Relaxed structures: Fe2PVO7

The outermost plane of O on both faces of a (010) film of Fe2PVO7 was replaced by S or Se. The film has 22 atoms in its cell. They relaxed, at the in-plane lattice that an earlier step gave it.

A (010) film of Fe2PVO7, about 8 Å thick ({11-20} on the underlying hexagonal axes), spin-polarized, relaxed in PBEsol:
22
Lattice="4.9838 -0.0007 0 -1.8809 6.1349 0 0 0 20.1527" pbc="T T F"
O 0.51 1.824 6.583
O 2.695 4.631 7.173
Fe -0.852 3.279 7.263
O 0.381 5.718 7.322
V 1.488 1.213 7.79
O 2.984 2.027 8.069
P 1.499 4.895 8.092
O 0.743 3.558 8.39
O 0.629 1.071 9.289
O 1.824 5.542 9.422
Fe -0.672 2.601 9.562
Fe -1.612 5.668 10.591
O 2.764 2.475 10.73
O -0.311 4.138 10.863
O 1.683 0.49 11.763
P 2.44 1.827 12.061
O 2.043 5.095 12.084
V 0.548 4.28 12.363
O 1.322 2.65 12.83
Fe 0.089 0.212 12.89
O 3.636 1.563 12.98
O -0.43 4.892 13.569

A (010) film of Fe2PVO7, about 8 Å thick ({11-20} on the underlying hexagonal axes), with S for the outermost O, spin-polarized, relaxed in PBEsol:
22
Lattice="4.9838 -0.0007 0 -1.8809 6.1349 0 0 0 19.9864" pbc="T T F"
S 0.454 1.845 5.914
O 2.655 4.622 6.996
Fe -0.904 3.284 7.069
O 0.377 5.756 7.324
V 1.518 1.261 7.729
O 2.995 2.067 8.049
P 1.509 4.862 7.978
O 0.735 3.516 8.231
O 0.635 1.092 9.211
O 1.908 5.429 9.32
Fe -0.652 2.621 9.451
Fe -1.593 5.688 10.535
O 2.849 2.361 10.666
O -0.305 4.159 10.775
O 1.675 0.449 11.755
O 2.055 5.135 11.937
P 2.45 1.795 12.008
V 0.578 4.329 12.258
O 1.318 2.689 12.662
Fe 0.036 0.217 12.918
O 3.595 1.555 12.99
S -0.487 4.913 14.073

A (010) film of Fe2PVO7, about 8 Å thick ({11-20} on the underlying hexagonal axes), with Se for the outermost O, spin-polarized, relaxed in PBEsol:
22
Lattice="4.9838 -0.0007 0 -1.8809 6.1349 0 0 0 19.9864" pbc="T T F"
Se 0.419 1.714 5.747
O 2.543 4.564 6.717
Fe 3.983 3.254 6.88
O 0.461 5.879 7.434
V 1.529 1.355 7.791
P 1.539 4.812 7.846
O 2.977 2.223 8.143
O 0.631 3.527 8.055
O 2.182 5.112 9.176
O 0.608 1.179 9.261
Fe -0.657 2.736 9.461
Fe -1.598 5.804 10.526
O -0.333 4.246 10.725
O 3.123 2.045 10.811
O 2.037 5.291 11.844
O 1.572 0.459 11.931
P 2.479 1.745 12.14
V 0.588 4.423 12.195
O 1.401 2.811 12.553
Fe 4.923 0.186 13.106
O 3.484 1.497 13.27
Se -0.522 4.782 14.24
